Relaxed structures: LiAuP2

In LiAuP2, every Li atom was replaced by Na or K. Each began in the structure of LiAuP2, and the atoms and the lattice relaxed within its symmetry.

LiAuP2 (Cm), relaxed in AM05 (VASP):
{"group": "Cm", "cell": {"a": 10.888, "b": 3.234, "c": 4.792, "beta": 115.52}, "sites": [["Au", "2a", 0.3066, 0, 0.0752], ["Li", "2a", 0.0015, 0, 0.0018], ["P", "2a", 0.1297, 0, 0.5721], ["P", "2a", 0.4898, 0, 0.5679]]}

LiAuP2 (Cm), relaxed in r2SCAN (VASP):
{"group": "Cm", "cell": {"a": 11.008, "b": 3.261, "c": 4.804, "beta": 115.03}, "sites": [["Au", "2a", 0.3086, 0, 0.5413], ["Li", "2a", 0.4969, 0.5, 0.9958], ["P", "2a", 0.1284, 0, 0.685], ["P", "2a", 0.4937, 0, 0.416]]}

LiAuP2 (Cm), relaxed in TM (VASP):
{"group": "Cm", "cell": {"a": 10.687, "b": 3.206, "c": 4.701, "beta": 114.03}, "sites": [["Au", "2a", 0.3054, 0, 0.0789], ["Li", "2a", 0.4973, 0.5, 0.0014], ["P", "2a", 0.1331, 0, 0.5653], ["P", "2a", 0.4917, 0, 0.5714]]}

LiAuP2 (Cm), relaxed in PBEsol+D3(BJ) (SIESTA) (doubtful: this method may have relaxed the cell to another structure than the given one):
{"group": "Cm", "cell": {"a": 9.909, "b": 3.145, "c": 4.299, "beta": 105.28}, "sites": [["Au", "2a", 0.2848, 0, 0.1146], ["Li", "2a", 0.4867, 0.5, 0.998], ["P", "2a", 0.157, 0, 0.5579], ["P", "2a", 0.4991, 0, 0.5466]]}

NaAuP2 (Cm), relaxed in AM05 (VASP):
{"group": "Cm", "cell": {"a": 10.798, "b": 3.311, "c": 5.713, "beta": 114.3}, "sites": [["Au", "2a", 0.1913, 0.5, 0.4606], ["Na", "2a", 0.0024, 0, 0.9909], ["P", "2a", 0.0049, 0.5, 0.5717], ["P", "2a", 0.3738, 0.5, 0.3386]]}

NaAuP2 (Cm), relaxed in r2SCAN (VASP) (doubtful: it relaxed to a cell whose proportions differ from the given one's by over 8%):
{"group": "Cm", "cell": {"a": 10.888, "b": 3.328, "c": 5.61, "beta": 115.3}, "sites": [["Au", "2a", 0.3081, 0, 0.5379], ["Na", "2a", 0.4976, 0.5, 0.0084], ["P", "2a", 0.1273, 0, 0.6636], ["P", "2a", 0.4945, 0, 0.4283]]}

NaAuP2 (Cm), relaxed in PBEsol+D3(BJ) (SIESTA):
{"group": "Cm", "cell": {"a": 10.815, "b": 3.249, "c": 5.443, "beta": 119.76}, "sites": [["Au", "2a", 0.1974, 0.5, 0.4732], ["Na", "2a", 0.4961, 0.5, 0.9884], ["P", "2a", 0.0128, 0.5, 0.5831], ["P", "2a", 0.3661, 0.5, 0.3172]]}

KAuP2 (Cm), unstable to distortion according to a learned potential, relaxed in AM05 (VASP):
{"group": "Cm", "cell": {"a": 10.778, "b": 3.371, "c": 6.506, "beta": 117.24}, "sites": [["Au", "2a", 0.1939, 0.5, 0.4646], ["K", "2a", 0.4951, 0.5, 0.9798], ["P", "2a", 0.0102, 0.5, 0.5635], ["P", "2a", 0.3732, 0.5, 0.3539]]}

KAuP2 (Cm), unstable to distortion according to a learned potential, relaxed in r2SCAN (VASP):
{"group": "Cm", "cell": {"a": 10.828, "b": 3.38, "c": 6.514, "beta": 118.3}, "sites": [["Au", "2a", 0.306, 0, 0.5346], ["K", "2a", 0.0037, 0, 0.0189], ["P", "2a", 0.1282, 0, 0.6474], ["P", "2a", 0.4897, 0, 0.4373]]}

KAuP2 (Cm), unstable to distortion according to a learned potential, relaxed in TM (VASP):
{"group": "Cm", "cell": {"a": 10.512, "b": 3.329, "c": 6.7, "beta": 121.07}, "sites": [["Au", "2a", 0.1937, 0.5, 0.4665], ["K", "2a", 0.4985, 0.5, 0.981], ["P", "2a", 0.0115, 0.5, 0.5714], ["P", "2a", 0.3687, 0.5, 0.3429]]}

KAuP2 (Cm), unstable to distortion according to a learned potential, relaxed in PBEsol+D3(BJ) (SIESTA):
{"group": "Cm", "cell": {"a": 10.564, "b": 3.299, "c": 6.449, "beta": 120.98}, "sites": [["Au", "2a", 0.1958, 0.5, 0.468], ["K", "2a", 0.4933, 0.5, 0.98], ["P", "2a", 0.0148, 0.5, 0.5758], ["P", "2a", 0.3685, 0.5, 0.3381]]}
